Trigonal Fe4CoNi2 from first principles

The starting structure is that of Fe (Im-3m), with 1/7 of the Fe replaced by Co and 2/7 of the Fe replaced by Ni in one ordered arrangement.

Method
VASP relaxed the cell in PBE, with PBE PAW potentials (Fe, Co, Ni), a 450 eV cutoff, Gaussian smearing of 0.1 eV. A copy was also relaxed with the machine-learned potential PET-OMat-S.

Computing times, on virtual CPUs of a shared server
Method | k-points | One run
PBE (VASP) | 12×12×12 | 2 min on 12 CPUs
PET-OMat-S | n/a | under 1 s on 1 CPU
One run is the wall time to compute the 7-atom cell from scratch, at fixed geometry with those k-points, plus any analysis of its bands, orbitals and charges, which differs between methods.

The density of states is a broadened average over interpolated bands, and can be 20% or more from the value at the Fermi level itself. The spins were started parallel, and another order may lie lower.

Structure
The crystal is trigonal (R-3m). Its primitive cell in JSON:
{"lattice_angstrom": [[-4.0349, 0.0, 0.0], [2.0174, -3.4943, 0.0], [2.0174, 1.1648, 5.7258]], "species": ["Fe", "Fe", "Fe", "Fe", "Co", "Ni", "Ni"], "fractional": [[0.7116, 0.3558, 0.0674], [0.2884, 0.6442, 0.9326], [0.431, 0.2155, 0.6464], [0.569, 0.7845, 0.3536], [0.0, 0.5, 0.5], [0.1477, 0.0738, 0.2215], [0.8523, 0.9262, 0.7785]]}

Stability
At 0 K, PET-OMat-S finds no imaginary vibration in a supercell of 56 atoms. In PBE it is unstable against its elements.

Properties
Property | PBE | PET-OMat-S
Formation energy (eV/atom) | 0.024 | 0.025
Spin moment per atom (μB) | 1.97 | n/a
Volume per atom (Å³) | 11.53 | 11.44
Bulk modulus (GPa) | n/a | 166
Density of states at E_F (states/eV per atom) | 1.14 | n/a

It has no band gap in PBE, and the states at the Fermi level are mainly Fe d and Ni d.